Relaxed structures: Cd3ZnSe4

The amount of As in Cd3ZnSe4 was varied, by putting it in place of one Se atom (site 1 of 4) in cells of 32 and 8 atoms. In each cell the atoms and the lattice relaxed.

As substituting for Se (site 1 of 4) in Cd3ZnSe4 (P3m1), 6.25% As, spin-polarized, relaxed in PBEsol (GPAW):
{"group": "P3m1", "cell": {"a": 8.374, "c": 13.957}, "sites": [["As", "1a", 0, 0, 0.4369], ["Cd", "1a", 0, 0, 0.2542], ["Cd", "1b", "1/3", "2/3", 0.507], ["Cd", "1b", "1/3", "2/3", 0.9973], ["Cd", "3d", 0.3249, 0.1624, 0.5118], ["Cd", "3d", 0.3346, 0.1673, 0.9931], ["Cd", "3d", 0.5015, 0.0029, 0.2519], ["Se", "1a", 0, 0, 0.925], ["Se", "1b", "1/3", "2/3", 0.1848], ["Se", "1b", "1/3", "2/3", 0.6964], ["Se", "3d", 0.0022, 0.5011, 0.9247], ["Se", "3d", 0.3328, 0.1664, 0.1804], ["Se", "3d", 0.3344, 0.1672, 0.6999], ["Se", "3d", 0.5017, 0.0034, 0.4403], ["Zn", "1a", 0, 0, 0.75], ["Zn", "3d", 0.0016, 0.5008, 0.7496]]}

As substituting for Se (site 1 of 4) in Cd3ZnSe4 (P3m1), 25% As, spin-polarized, relaxed in PBEsol (GPAW):
8
Lattice="2.06 3.5679 0 2.06 -3.5679 0 0 0 -14.2621" pbc="T T T"
Cd 2.06 1.189 -14.199
Se 0 0 -13.158
Zn 0 0 -10.724
Se 2.06 1.189 -9.973
Cd 2.06 1.189 -7.351
As 0 0 -6.207
Cd 0 0 -3.624
Se 2.06 1.189 -2.533

As substituting for Se (site 1 of 4) in Cd3ZnSe4 (P3m1), 25% As, spin-polarized, relaxed in r2SCAN (VASP):
8
Lattice="2.083 3.6079 0 2.083 -3.6079 0 0 0 -14.3998" pbc="T T T"
Cd 2.083 1.203 -14.327
Se 0 0 -13.281
Zn 0 0 -10.838
Se 2.083 1.203 -10.079
Cd 2.083 1.203 -7.427
As 0 0 -6.266
Cd 0 0 -3.652
Se 2.083 1.203 -2.555
